Relaxed structures from a DFT study of interstitial B in InP (F-43m)

They can include metastable forms and reference structures, such as a clean host or a free molecule. Learned potentials proposed many of the starting structures, and made any amorphous part.

A periodic cell (BIn64P64, charge +1), relaxed in r2SCAN+rVV10:
129
Lattice="-11.7714 0 11.7714 0 11.7714 11.7714 -11.7714 11.7714 0" pbc="T T T"
In -2.917 0.016 2.923
In -5.861 2.965 2.921
In -6.121 8.595 2.923
In -11.741 8.839 2.921
P -4.399 4.432 4.407
P -10.274 10.3 4.409
P -13.222 13.255 4.403
P -7.515 7.185 4.47
P -5.162 9.561 5.163
In -5.85 0.026 5.856
In -2.914 2.964 5.87
In -5.911 5.813 5.917
In -8.885 8.793 5.917
In -14.679 8.853 5.856
In -11.74 11.791 5.869
In -2.923 8.59 6.128
In -6.111 11.802 6.114
P -13.207 10.314 7.335
P -16.159 13.266 7.337
P -10.245 13.261 7.316
P -13.213 16.231 7.315
P -7.385 4.355 7.392
P -10.343 7.317 7.388
P -4.465 7.182 7.526
P -7.508 10.243 7.516
In -11.701 14.775 8.747
In -8.809 0.007 8.816
In -14.691 5.897 8.809
In -8.839 5.864 8.845
In -11.79 8.83 8.841
In -17.617 8.86 8.794
In -14.659 11.813 8.789
In -17.648 14.676 8.846
In -5.911 8.793 8.893
In -8.911 11.799 8.919
In -14.677 17.549 8.928
P -13.17 13.307 10.214
P -10.307 4.396 10.314
P -16.134 10.339 10.255
P -10.34 10.282 10.348
P -4.402 10.3 10.279
P -7.307 13.263 10.251
P -10.245 16.228 10.253
P -13.216 19.159 10.254
P -7.382 7.316 10.351
P -13.268 7.407 10.354
P -19.07 13.2 10.362
P -16.193 16.118 10.359
In -17.605 5.941 11.746
In -2.915 8.838 11.747
In -20.552 8.867 11.744
In -5.861 11.79 11.746
In -11.718 11.88 11.727
In -14.607 14.731 11.747
In -8.736 14.777 11.707
In -11.704 17.727 11.71
In -11.76 0.013 11.764
In -14.695 2.954 11.762
In -11.767 5.907 11.773
In -8.834 8.828 11.798
In -14.679 8.994 11.833
In -17.486 11.782 11.84
In -20.57 14.707 11.775
In -17.645 17.633 11.802
P -13.237 4.432 13.242
P -7.328 10.314 13.213
P -22.053 13.243 13.243
P -10.203 13.308 13.175
P -4.395 13.256 13.227
P -7.306 16.233 13.219
P -13.172 16.26 13.178
P -16.16 19.142 13.216
P -10.248 19.16 13.222
P -13.223 22.077 13.229
P -16.15 7.43 13.255
P -10.348 7.405 13.274
P -19.066 10.323 13.252
P -13.311 10.696 13.32
P -15.785 13.129 13.344
P -19.066 16.118 13.279
B -14.314 12.119 14.332
In -11.733 14.737 14.609
In -11.759 2.954 14.7
In -14.708 5.905 14.713
In -8.805 5.895 14.699
In -5.85 8.852 14.685
In -11.826 8.992 14.685
In -20.581 11.772 14.713
In -8.781 11.813 14.666
In -17.483 14.636 14.698
In -8.918 17.553 14.683
In -14.662 17.689 14.668
In -15.543 10.861 15.57
P -13.327 13.136 15.789
P -10.248 10.339 16.14
P -16.137 16.223 16.143
P -13.251 7.43 16.156
P -19.067 13.235 16.161
P -7.329 13.267 16.165
P -10.348 16.122 16.198
P -22.056 16.202 16.165
P -13.21 19.143 16.166
P -19.096 19.151 16.15
P -16.158 22.089 16.163
In -11.83 11.785 17.492
In -14.688 14.639 17.488
In -11.743 5.94 17.612
In -8.789 8.859 17.623
In -20.551 14.746 17.615
In -11.793 17.635 17.65
In -17.617 17.688 17.623
In -8.838 14.677 17.654
P -13.25 10.323 19.066
P -16.153 13.234 19.068
P -10.353 13.202 19.076
P -13.269 16.12 19.07
P -19.084 16.216 19.089
P -22.038 19.167 19.09
P -16.144 19.151 19.102
P -19.096 22.104 19.102
In -11.742 8.867 20.554
In -14.708 11.772 20.584
In -17.607 14.746 20.553
In -11.768 14.708 20.576
In -20.554 17.698 20.559
P -19.084 19.168 22.042
P -13.238 13.244 22.056
P -16.158 16.204 22.059
P -22.057 22.089 22.059

A periodic cell (BIn27P27, charge +1), relaxed in r2SCAN+rVV10:
55
Lattice="-8.8286 0 8.8286 0 8.8286 8.8286 -8.8286 8.8286 0" pbc="T T T"
In -2.961 5.78 2.923
In -5.916 8.741 2.917
In -8.855 11.691 2.913
P -4.419 4.353 4.415
P -7.375 7.282 4.4
P -10.306 10.224 4.4
In -5.923 5.805 5.858
In -8.839 8.763 5.866
In -11.787 11.692 5.853
In -5.903 11.724 5.884
In -3.143 8.933 6.029
In -8.717 14.534 5.975
P -10.301 7.287 7.34
P -13.241 10.23 7.347
P -7.37 10.234 7.339
P -10.336 13.176 7.336
P -7.361 4.327 7.35
P -4.452 7.255 7.355
In -8.85 5.805 8.791
In -11.783 8.745 8.8
In -5.904 8.775 8.815
In -14.718 11.694 8.817
In -8.826 11.73 8.797
In -11.779 14.657 8.835
In -8.847 17.592 8.826
In -2.978 11.751 8.866
In -5.848 14.641 8.859
P -10.302 4.352 10.291
P -13.23 7.293 10.306
P -7.36 7.257 10.27
P -16.193 10.228 10.285
P -4.431 10.23 10.29
P -10.336 10.257 10.259
P -13.256 13.175 10.285
P -7.363 13.179 10.287
P -10.314 16.116 10.292
In -8.658 8.955 11.583
In -5.852 11.756 11.745
In -11.772 11.742 11.762
In -14.695 14.668 11.768
In -8.842 14.651 11.753
In -11.783 17.6 11.755
B -10.506 7.054 13.048
P -13.283 10.257 13.187
P -7.279 10.301 13.237
P -16.189 13.164 13.191
P -10.302 13.177 13.235
P -13.234 16.118 13.236
P -9.544 8.124 14.012
In -8.844 11.712 14.705
In -11.771 14.649 14.704
In -14.701 17.582 14.711
P -13.25 13.177 16.174
P -16.127 16.106 16.248
P -10.331 10.296 16.25

A periodic cell (BIn64P64, charge +1), relaxed in r2SCAN+rVV10:
129
Lattice="-11.7714 0 11.7714 0 11.7714 11.7714 -11.7714 11.7714 0" pbc="T T T"
In -0.02 2.925 2.922
In -5.892 2.951 2.946
In -2.971 5.869 2.918
In -5.896 8.831 2.94
In -14.706 11.772 2.946
In -8.83 11.768 2.938
P -4.421 4.416 4.42
P -7.36 7.357 4.41
P -10.3 10.301 4.41
P -13.24 13.241 4.422
In -2.946 2.943 5.883
In -8.83 2.95 5.885
In -5.892 5.893 5.883
In -14.703 8.832 5.886
In -8.828 8.833 5.875
In -2.965 8.839 5.894
In -17.654 11.774 5.889
In -11.765 11.77 5.883
In -11.768 17.668 5.91
P -10.301 7.359 7.344
P -7.354 4.417 7.356
P -4.417 7.355 7.357
P -13.236 10.305 7.359
P -7.36 10.304 7.351
P -16.185 13.245 7.358
P -10.304 13.254 7.351
P -13.249 16.188 7.354
In -5.888 2.943 8.825
In -8.853 5.872 8.805
In -2.942 5.891 8.83
In -17.661 8.831 8.835
In -11.786 8.805 8.812
In -5.877 8.84 8.81
In -0.008 8.836 8.834
In -20.601 11.771 8.834
In -14.717 11.77 8.824
In -8.823 11.794 8.808
In -2.95 11.77 8.825
In -11.774 14.723 8.827
In -5.891 14.716 8.824
In -8.828 17.655 8.833
P -10.31 4.392 10.274
P -13.25 7.34 10.291
P -7.347 7.329 10.275
P -16.186 10.304 10.3
P -10.332 10.32 10.274
P -4.416 10.302 10.299
P -19.123 13.239 10.299
P -13.248 13.245 10.293
P -7.357 13.245 10.299
P -16.189 16.188 10.294
P -10.305 16.186 10.299
P -13.245 19.129 10.3
In -8.65 9.015 11.601
In -8.849 2.925 11.748
In -11.811 5.817 11.734
In -14.735 8.803 11.75
In -2.937 8.838 11.767
In -17.66 11.769 11.773
In -11.767 11.806 11.774
In -5.817 11.842 11.76
In -0.005 11.77 11.766
In -14.714 14.723 11.766
In -8.827 14.723 11.766
In -17.63 17.67 11.775
In -11.772 17.66 11.771
In -5.896 17.653 11.765
In -8.834 20.599 11.77
B -10.516 7.081 13.032
P -13.27 4.391 13.235
P -16.2 7.357 13.239
P -19.133 10.299 13.239
P -13.27 10.317 13.204
P -7.274 10.384 13.242
P -22.073 13.238 13.239
P -16.191 13.252 13.233
P -10.299 13.255 13.245
P -19.124 16.174 13.206
P -13.244 16.185 13.239
P -7.361 16.186 13.243
P -16.174 19.134 13.246
P -10.302 19.128 13.241
P -13.241 22.073 13.244
P -4.386 13.274 13.263
P -9.55 8.15 13.995
In -14.736 11.79 14.715
In -8.832 11.796 14.717
In -17.653 14.712 14.716
In -11.778 14.721 14.718
In -14.706 17.655 14.718
In -8.833 17.659 14.711
In -17.636 20.601 14.72
In -11.771 20.6 14.711
In -20.463 17.526 14.85
In -11.944 9.004 14.883
P -13.272 7.326 16.195
P -16.193 10.302 16.18
P -19.133 13.246 16.178
P -13.248 13.243 16.184
P -7.355 13.245 16.193
P -22.106 16.174 16.19
P -16.186 16.187 16.183
P -10.3 16.184 16.183
P -13.241 19.129 16.184
P -16.178 22.076 16.192
P -10.31 10.38 16.267
P -19.057 19.121 16.259
In -11.775 17.653 17.65
In -17.658 11.782 17.654
In -11.79 11.838 17.725
In -20.593 14.713 17.658
In -14.72 14.714 17.651
In -17.596 17.648 17.717
In -20.6 20.602 17.677
P -13.25 10.3 19.128
P -16.188 13.245 19.127
P -19.13 16.188 19.128
P -13.248 16.183 19.119
P -22.072 19.134 19.138
P -19.125 22.076 19.133
P -10.286 13.271 19.156
P -16.157 19.149 19.156
In -11.792 14.712 20.595
In -14.714 17.644 20.599
P -13.25 13.236 22.067
P -16.194 16.183 22.066
P -19.133 19.129 22.07
P -22.073 22.071 22.071
In -14.72 14.712 23.525

A periodic cell (BIn64P64, charge +1), relaxed in r2SCAN+rVV10:
129
Lattice="-11.7714 0 11.7714 0 11.7714 11.7714 -11.7714 11.7714 0" pbc="T T T"
In -0.018 2.924 2.92
In -5.886 2.961 2.947
In -2.958 5.872 2.915
In -11.772 8.831 2.939
In -5.897 8.827 2.939
In -14.704 11.771 2.95
In -8.833 11.765 2.939
P -4.41 4.424 4.42
P -7.362 7.357 4.41
P -10.304 10.302 4.412
P -13.241 13.246 4.422
In -2.942 2.947 5.887
In -8.823 2.961 5.885
In -5.889 5.891 5.882
In -14.704 8.836 5.887
In -8.832 8.828 5.875
In -2.957 8.834 5.89
In -17.65 11.784 5.894
In -11.769 11.77 5.888
In -5.892 11.769 5.881
In -8.83 14.702 5.893
In -11.763 17.667 5.912
P -10.305 7.355 7.344
P -7.351 4.423 7.359
P -4.414 7.353 7.357
P -13.24 10.305 7.364
P -7.366 10.298 7.351
P -10.312 13.25 7.362
P -16.178 13.253 7.366
P -13.243 16.189 7.361
In -5.886 2.947 8.83
In -8.856 5.871 8.813
In -17.654 8.836 8.841
In -11.785 8.803 8.816
In -5.881 8.833 8.813
In -0.005 8.838 8.832
In -20.594 11.771 8.84
In -14.71 11.775 8.834
In -8.829 11.78 8.815
In -2.957 11.764 8.814
In -11.771 14.724 8.838
In -5.9 14.71 8.811
In -14.709 17.661 8.833
P -10.314 4.375 10.263
P -13.269 7.341 10.276
P -7.345 7.328 10.279
P -16.178 10.306 10.306
P -10.326 10.312 10.283
P -4.42 10.303 10.296
P -19.121 13.246 10.303
P -13.238 13.248 10.305
P -7.362 13.252 10.293
P -16.181 16.188 10.3
P -10.299 16.198 10.302
P -13.241 19.136 10.3
In -8.642 9.008 11.616
In -11.864 5.78 11.68
In -2.964 14.698 11.745
In -8.852 2.925 11.756
In -14.725 8.805 11.762
In -2.938 8.839 11.765
In -17.655 11.77 11.774
In -11.76 11.796 11.785
In -5.827 11.843 11.755
In -0.01 11.77 11.762
In -14.705 14.723 11.773
In -8.824 14.727 11.766
In -17.63 17.665 11.78
In -11.769 17.666 11.773
In -5.892 17.654 11.762
In -8.832 20.602 11.771
B -10.576 7.043 12.97
P -13.281 4.375 13.229
P -16.199 7.356 13.239
P -19.131 10.303 13.239
P -13.261 10.315 13.221
P -7.271 10.398 13.241
P -22.078 13.233 13.237
P -16.182 13.249 13.233
P -10.295 13.265 13.248
P -19.12 16.17 13.212
P -13.241 16.198 13.243
P -7.359 16.194 13.243
P -16.175 19.142 13.245
P -10.3 19.136 13.242
P -13.244 22.075 13.242
P -4.394 13.268 13.268
P -9.595 8.082 13.946
In -14.728 11.782 14.717
In -8.82 11.804 14.72
In -17.651 14.702 14.714
In -11.777 14.727 14.72
In -14.711 17.662 14.717
In -8.834 17.661 14.711
In -17.634 20.614 14.716
In -11.926 9.015 14.905
In -20.422 17.512 14.893
P -13.264 7.33 16.197
P -16.192 10.298 16.178
P -19.136 13.242 16.179
P -13.249 13.252 16.182
P -7.345 13.262 16.195
P -22.103 16.17 16.193
P -16.192 16.193 16.178
P -10.301 16.194 16.185
P -13.242 19.137 16.183
P -16.179 22.084 16.197
P -10.297 10.4 16.273
P -19.047 19.143 16.267
In -14.731 14.712 17.644
In -11.787 11.843 17.718
In -17.596 17.653 17.718
In -11.781 17.655 17.651
In -20.596 20.614 17.68
P -13.247 10.303 19.123
P -16.196 13.241 19.117
P -10.274 13.268 19.149
P -19.136 16.192 19.122
P -13.255 16.18 19.112
P -22.068 19.141 19.139
P -19.117 22.083 19.137
P -16.16 19.149 19.153
In -11.797 14.698 20.579
In -14.725 17.635 20.591
In -20.595 17.66 20.604
P -13.257 13.23 22.057
P -16.205 16.178 22.059
P -19.13 19.137 22.072
P -22.073 22.075 22.072

A periodic cell (BIn27P27, charge +1), relaxed in r2SCAN+rVV10:
55
Lattice="-8.8286 0 8.8286 0 8.8286 8.8286 -8.8286 8.8286 0" pbc="T T T"
In -5.925 8.841 2.941
In -8.807 11.728 2.925
P -4.395 4.397 4.362
P -7.343 7.327 4.357
P -10.288 10.272 4.378
In -2.903 2.955 5.825
In -5.845 5.897 5.817
In -8.756 8.832 5.788
In -5.911 11.725 5.822
B -10.006 7.518 7.093
P -7.342 4.411 7.268
P -4.4 7.357 7.305
P -13.263 10.33 7.271
P -7.355 10.286 7.308
P -10.287 13.251 7.303
P -11.107 6.633 8.095
In -5.896 2.96 8.791
In -2.931 5.897 8.769
In -5.869 8.838 8.763
In -8.81 11.791 8.752
In -8.691 5.773 8.894
In -11.961 9.033 8.965
P -13.231 13.243 10.243
P -7.337 13.23 10.237
P -10.293 16.186 10.241
P -10.277 4.337 10.309
P -13.308 7.36 10.329
P -7.338 7.377 10.266
P -16.175 10.291 10.252
P -10.26 10.322 10.268
P -4.408 10.285 10.251
In -11.757 5.878 11.726
In -5.882 5.866 11.724
In -8.834 8.82 11.75
In -2.922 8.836 11.711
In -11.775 11.784 11.726
In -5.87 11.775 11.713
In -8.801 14.729 11.68
P -10.298 7.344 13.199
P -13.234 10.293 13.187
P -7.343 10.298 13.187
P -16.177 13.225 13.194
P -10.246 13.229 13.171
P -13.245 16.202 13.185
In -11.892 14.56 14.51
In -8.812 5.886 14.656
In -11.768 8.832 14.658
In -5.908 8.818 14.673
In -8.828 11.743 14.673
P -10.297 10.285 16.139
P -13.295 13.16 16.123
P -16.185 16.175 16.143
In -8.821 8.833 17.608
In -11.765 11.752 17.61
In -14.708 14.713 17.597

A periodic cell (BIn64P64, charge +1), relaxed in r2SCAN+rVV10:
129
Lattice="-11.7714 0 11.7714 0 11.7714 11.7714 -11.7714 11.7714 0" pbc="T T T"
In -2.94 0.001 2.942
In -5.884 2.942 2.941
In -8.809 5.905 2.915
In -2.94 5.881 2.949
In -11.748 8.844 2.93
In -11.773 14.713 2.952
P -4.408 4.401 4.415
P -7.314 7.357 4.373
P -10.28 10.302 4.413
P -13.245 13.237 4.42
In -8.738 8.856 5.822
In -5.86 5.901 5.866
In 0.001 5.887 5.888
In -11.745 11.787 5.874
In -14.709 14.712 5.892
B -9.994 7.536 7.11
P -7.345 4.41 7.324
P -13.265 10.327 7.328
P -7.338 10.318 7.348
P -4.409 7.356 7.359
P -16.197 13.248 7.355
P -10.302 13.255 7.359
P -13.244 16.186 7.358
P -11.083 6.638 8.113
In -17.665 8.833 8.837
In -5.869 8.847 8.812
In 0.001 8.828 8.828
In -20.597 11.764 8.834
In -14.737 11.796 8.837
In -8.815 11.792 8.804
In -2.942 11.763 8.831
In -17.653 14.714 8.837
In -11.776 14.723 8.832
In -5.892 14.714 8.83
In -14.711 17.658 8.83
In -8.697 5.745 8.971
In -11.965 9.015 9.024
P -7.347 7.391 10.311
P -16.188 10.302 10.303
P -10.268 10.328 10.321
P -4.411 10.295 10.309
P -19.129 13.243 10.3
P -13.247 13.248 10.303
P -7.359 13.24 10.304
P -16.188 16.189 10.3
P -10.3 16.186 10.3
P -13.243 19.128 10.299
P -10.293 4.339 10.374
P -13.328 7.359 10.385
In -11.772 5.881 11.794
In -20.595 8.832 11.767
In -14.784 8.842 11.841
In -8.84 8.822 11.806
In -17.658 11.777 11.768
In -11.78 11.794 11.79
In -5.885 11.772 11.77
In -20.591 14.652 11.834
In -14.723 14.716 11.778
In -8.834 14.714 11.766
In -2.944 14.708 11.775
In -17.652 17.652 11.78
In -11.773 17.657 11.765
In -5.891 17.653 11.768
In -14.712 20.594 11.773
In -11.772 23.534 11.773
P -13.246 4.405 13.248
P -19.126 10.304 13.236
P -13.244 10.301 13.245
P -7.358 10.303 13.245
P -16.189 13.242 13.247
P -4.415 13.237 13.245
P -19.131 16.185 13.244
P -13.243 16.189 13.243
P -7.358 16.174 13.238
P -16.193 19.132 13.245
P -10.3 19.129 13.234
P -13.246 22.065 13.245
P -16.211 7.337 13.269
P -10.307 7.352 13.258
P -22.087 13.211 13.274
P -10.296 13.246 13.251
In -17.645 8.85 14.702
In -11.781 8.832 14.724
In -5.892 8.831 14.72
In -20.585 11.769 14.718
In -14.71 11.776 14.713
In -8.832 11.768 14.721
In -17.657 14.72 14.713
In -11.779 14.71 14.704
In -20.597 17.653 14.724
In -14.728 17.652 14.703
P -13.245 7.353 16.188
P -16.177 10.304 16.182
P -10.3 10.297 16.188
P -19.125 13.249 16.184
P -13.24 13.242 16.185
P -7.357 13.242 16.185
P -22.074 16.185 16.188
P -16.186 16.184 16.187
P -10.265 16.178 16.168
P -19.129 19.13 16.188
P -13.257 19.16 16.17
P -16.187 22.075 16.186
In -11.936 17.491 17.506
In -17.654 11.774 17.641
In -14.778 14.646 17.645
In -14.712 8.831 17.654
In -11.777 11.763 17.655
In -5.893 11.769 17.659
In -20.595 14.721 17.654
In -8.838 14.685 17.666
In -17.664 17.652 17.654
In -20.603 20.598 17.66
In -14.748 20.593 17.668
P -13.244 10.296 19.13
P -16.213 13.212 19.146
P -10.306 13.229 19.134
P -13.323 16.102 19.124
P -19.128 16.185 19.131
P -22.072 19.127 19.13
P -16.199 19.124 19.135
P -19.129 22.069 19.129
In -11.774 14.693 20.605
In -20.6 17.659 20.598
In -14.738 17.653 20.6
P -13.246 13.233 22.078
P -16.188 16.177 22.077
P -19.129 19.125 22.072
P -22.071 22.068 22.072

A periodic cell (BIn64P64, charge +1), relaxed in r2SCAN+rVV10:
129
Lattice="-11.7714 0 11.7714 0 11.7714 11.7714 -11.7714 11.7714 0" pbc="T T T"
In -5.886 2.939 2.947
In -8.811 5.911 2.929
In -11.744 8.837 2.933
In -2.941 5.875 2.959
In -14.716 11.763 2.951
In -11.778 14.708 2.961
P -4.414 4.402 4.421
P -7.31 7.368 4.372
P -10.28 10.319 4.389
P -13.243 13.229 4.424
In -8.723 8.905 5.797
In -5.865 5.907 5.869
In -11.74 11.775 5.876
In -14.708 14.708 5.89
In -11.772 17.657 5.889
B -9.984 7.607 7.068
P -7.338 4.407 7.325
P -13.255 10.32 7.335
P -7.319 10.328 7.344
P -16.191 13.242 7.349
P -4.401 7.361 7.352
P -10.296 13.251 7.356
P -13.242 16.186 7.356
P -11.034 6.66 8.068
In -17.67 8.831 8.838
In -5.867 8.838 8.807
In -14.726 11.786 8.832
In -8.813 11.78 8.801
In -2.943 11.755 8.839
In -17.646 14.709 8.832
In -11.768 14.721 8.827
In -5.902 14.71 8.837
In -14.706 17.659 8.827
In -8.832 17.657 8.829
In -11.771 20.596 8.829
In -8.69 5.714 8.994
In -11.963 8.986 9.023
P -7.341 7.383 10.307
P -16.193 10.306 10.3
P -10.275 10.322 10.311
P -4.416 10.292 10.31
P -13.239 13.25 10.295
P -7.364 13.234 10.307
P -19.137 13.251 10.296
P -16.185 16.196 10.297
P -10.298 16.186 10.3
P -13.241 19.13 10.301
P -10.312 4.337 10.382
P -13.34 7.356 10.396
In -11.784 5.88 11.799
In -20.595 8.834 11.769
In -14.782 8.848 11.837
In -8.838 8.818 11.795
In -17.654 11.79 11.761
In -11.775 11.787 11.781
In -5.888 11.765 11.775
In -20.597 14.656 11.837
In -14.712 14.721 11.768
In -8.831 14.712 11.77
In -2.953 14.7 11.784
In -5.902 17.646 11.773
In -17.649 17.657 11.784
In -11.768 17.658 11.765
In -14.711 20.593 11.775
In -11.78 23.525 11.776
P -19.119 10.312 13.227
P -13.242 10.306 13.246
P -7.36 10.297 13.247
P -10.292 13.241 13.247
P -16.181 13.255 13.236
P -19.135 16.191 13.246
P -13.241 16.196 13.242
P -7.363 16.176 13.248
P -16.193 19.14 13.25
P -10.295 19.131 13.233
P -13.254 4.399 13.257
P -16.206 7.324 13.264
P -10.309 7.353 13.256
P -22.096 13.215 13.27
P -4.421 13.232 13.253
P -13.248 22.062 13.253
In -11.779 8.83 14.724
In -17.634 8.852 14.692
In -20.579 11.779 14.707
In -14.704 11.789 14.707
In -8.831 11.761 14.723
In -17.654 14.724 14.706
In -11.774 14.708 14.701
In -20.605 17.651 14.725
In -14.726 17.659 14.705
In -17.668 20.598 14.728
P -13.244 7.355 16.19
P -16.169 10.313 16.175
P -10.304 10.296 16.194
P -7.357 13.237 16.186
P -19.122 13.257 16.179
P -13.241 13.25 16.19
P -22.077 16.184 16.192
P -16.193 16.19 16.185
P -10.268 16.174 16.163
P -19.137 19.124 16.194
P -13.252 19.154 16.17
P -16.189 22.066 16.192
In -11.952 17.468 17.502
In -17.644 11.785 17.635
In -14.784 14.655 17.648
In -14.709 8.835 17.652
In -11.78 11.764 17.658
In -20.597 14.716 17.654
In -8.835 14.687 17.664
In -17.669 17.649 17.66
In -20.607 20.593 17.665
In -14.737 20.588 17.67
In -17.666 23.532 17.661
P -13.244 10.297 19.133
P -10.308 13.234 19.133
P -13.333 16.104 19.137
P -19.135 16.183 19.134
P -22.076 19.124 19.133
P -16.203 19.124 19.138
P -19.139 22.068 19.133
P -16.21 13.218 19.156
In -11.782 14.689 20.608
In -14.745 17.652 20.613
In -20.605 23.536 20.608
P -13.254 13.231 22.085
P -16.2 16.17 22.085
P -19.134 19.125 22.074
P -22.077 22.068 22.074

A periodic cell (BIn27P27, charge -1), relaxed in r2SCAN+rVV10:
55
Lattice="-8.8286 0 8.8286 0 8.8286 8.8286 -8.8286 8.8286 0" pbc="T T T"
In -2.963 5.826 2.932
In -5.873 8.794 2.931
In -2.92 0.051 2.965
P -4.562 4.316 4.236
P -7.392 7.32 4.376
P -10.275 10.347 4.438
In -5.77 0.13 5.8
In -2.979 3.063 5.83
In -5.913 5.806 5.808
In -11.748 5.887 5.895
In -2.892 8.701 5.887
In -8.816 8.855 5.9
In -8.604 14.59 6.017
P -4.39 7.205 7.312
P -13.199 10.329 7.346
P -7.35 4.375 7.362
P -10.265 7.351 7.364
P -7.257 10.234 7.389
P -10.717 12.569 8.015
B -9.19 13.608 7.952
In -14.675 6.058 8.66
In -8.791 5.88 8.839
In -5.773 8.724 8.796
In -11.705 8.893 8.815
In -14.687 11.746 8.837
In -2.918 11.732 8.826
In -11.844 14.656 8.942
P -8.123 14.015 9.422
In -8.114 11.459 9.483
P -10.272 4.385 10.286
P -7.335 7.35 10.319
P -13.194 7.36 10.277
P -4.354 10.235 10.268
P -16.173 10.257 10.29
P -10.371 16.255 10.274
P -10.207 10.23 10.408
P -13.31 13.205 10.41
In -6.094 11.686 11.514
In -8.963 14.734 11.749
In -11.756 11.722 11.778
In -17.619 11.755 11.757
In -14.725 14.727 11.827
In -8.869 8.673 11.914
P -7.38 10.257 13.241
P -16.113 13.176 13.235
P -13.191 16.19 13.241
P -13.191 10.201 13.259
P -10.291 13.195 13.266
P -10.26 7.108 13.361
In -14.652 11.715 14.718
In -8.808 11.71 14.729
P -16.076 16.397 16.028
P -10.305 10.247 16.171
P -13.219 13.228 16.194
In -17.621 17.624 17.616

A periodic cell (BIn64P64, charge -1), relaxed in r2SCAN+rVV10:
129
Lattice="-11.7714 0 11.7714 0 11.7714 11.7714 -11.7714 11.7714 0" pbc="T T T"
In -0.015 2.95 2.947
In -2.973 5.866 2.925
In -5.898 8.834 2.945
In -11.753 8.895 2.988
P -4.484 4.376 4.34
P -13.33 13.248 4.334
P -7.398 7.382 4.412
P -10.3 10.376 4.465
In -2.998 2.939 5.84
In -5.926 5.861 5.834
In -11.766 5.918 5.888
In -2.944 8.794 5.874
In -14.682 8.889 5.898
In -8.834 8.887 5.936
In -5.883 11.775 5.906
In -11.818 11.889 5.879
In -11.756 17.614 5.878
P -4.406 7.278 7.306
P -13.296 16.176 7.318
P -7.377 4.42 7.358
P -10.298 7.38 7.373
P -13.243 10.332 7.357
P -7.307 10.299 7.416
P -16.2 13.243 7.358
B -9.247 13.701 7.896
P -10.792 12.699 8.022
In -5.896 2.949 8.827
In -11.776 2.958 8.823
In -14.7 5.923 8.833
In -8.822 5.912 8.847
In -5.81 8.764 8.79
In -11.723 8.915 8.833
In -14.716 11.78 8.842
In -2.959 11.767 8.832
In -14.729 17.63 8.827
In -11.945 14.757 8.918
P -8.149 13.956 9.398
In -8.076 11.45 9.583
P -10.443 16.336 10.247
P -10.305 4.424 10.3
P -13.216 7.4 10.292
P -7.358 7.385 10.318
P -4.334 10.213 10.283
P -16.205 10.308 10.305
P -19.142 13.249 10.3
P -16.211 16.189 10.319
P -13.275 19.146 10.265
P -10.221 10.276 10.391
P -13.357 13.26 10.411
In -6.067 11.591 11.567
In -11.771 11.772 11.749
In -9.017 14.801 11.673
In -8.836 2.953 11.777
In -11.816 5.865 11.768
In -5.899 5.91 11.78
In -14.728 8.829 11.768
In -17.673 11.778 11.777
In -3.011 14.67 11.752
In -11.832 17.746 11.782
In -14.681 20.586 11.791
In -8.848 20.615 11.769
In -8.88 8.736 11.898
In -14.789 14.73 11.85
P -4.588 13.151 13.068
P -13.293 4.375 13.222
P -16.212 7.353 13.233
P -19.146 10.306 13.246
P -13.244 10.293 13.238
P -10.298 13.244 13.223
P -22.081 13.252 13.242
P -13.241 16.205 13.242
P -7.42 16.161 13.154
P -10.343 7.241 13.321
P -7.366 10.229 13.308
P -16.219 13.227 13.286
P -19.13 16.19 13.251
P -16.173 19.13 13.256
P -10.325 19.171 13.261
P -13.24 22.089 13.251
In -3.046 11.79 14.615
In -5.942 14.667 14.614
In -11.796 8.8 14.713
In -20.596 11.796 14.72
In -14.716 11.754 14.721
In -8.826 11.755 14.701
In -17.649 14.738 14.727
In -11.769 14.723 14.701
In -14.682 17.677 14.719
In -8.841 17.662 14.685
In -17.64 20.603 14.731
In -20.617 17.572 14.793
P -19.152 19.161 16.145
P -13.252 7.309 16.179
P -16.187 10.287 16.198
P -10.331 10.306 16.162
P -19.082 13.242 16.162
P -7.381 13.247 16.174
P -13.254 13.259 16.174
P -16.16 16.218 16.178
P -10.308 16.202 16.179
P -13.233 19.167 16.194
P -16.183 22.09 16.187
P -22.043 16.066 16.272
In -8.846 8.843 17.631
In -11.789 11.777 17.639
In -5.9 11.781 17.647
In -17.548 17.838 17.564
In -14.717 14.729 17.663
In -8.844 14.722 17.651
In -20.421 14.695 17.752
P -19.029 16.467 18.973
P -13.27 10.312 19.101
P -10.318 13.246 19.118
P -16.2 13.273 19.145
P -13.241 16.21 19.126
P -22.107 19.16 19.095
P -16.133 19.208 19.139
P -19.147 22.078 19.116
In -17.678 14.913 20.433
In -20.609 17.691 20.539
In -11.8 8.848 20.578
In -8.841 11.779 20.593
In -17.673 20.615 20.597
P -13.252 13.251 22.056
P -16.199 16.203 22.052
P -19.162 19.148 22.059
P -22.092 22.08 22.059
In -11.782 11.786 23.537
In -17.688 17.668 23.514
